Relaxed structures: NiB

In NiB, every B atom was replaced by Al or P. Each began in the structure of NiB, and the atoms and the lattice relaxed within its symmetry.

NiB (Cmcm), relaxed in PBEsol (VASP):
{"group": "Cmcm", "cell": {"a": 2.89, "b": 7.31, "c": 2.971}, "sites": [["B", "4c", 0, 0.4319, 0.25], ["Ni", "4c", 0, 0.1469, 0.25]]}

NiAl (Cmcm), unstable to distortion according to a learned potential, relaxed in PBEsol (VASP):
{"group": "Cmcm", "cell": {"a": 2.639, "b": 9.205, "c": 4.03}, "sites": [["Al", "4c", 0, 0.41, 0.25], ["Ni", "4c", 0, 0.1524, 0.25]]}

NiP (Cmcm), unstable to distortion according to a learned potential, relaxed in PBEsol (VASP):
{"group": "Cmcm", "cell": {"a": 3.18, "b": 9.364, "c": 3.173}, "sites": [["Ni", "4c", 0, 0.1029, 0.75], ["P", "4c", 0, 0.3448, 0.75]]}

NiP (Cmcm), unstable to distortion according to a learned potential, relaxed in LDA (CP2K):
{"group": "Cmcm", "cell": {"a": 3.155, "b": 9.194, "c": 3.163}, "sites": [["Ni", "4c", 0, 0.1015, 0.25], ["P", "4c", 0, 0.3466, 0.25]]}
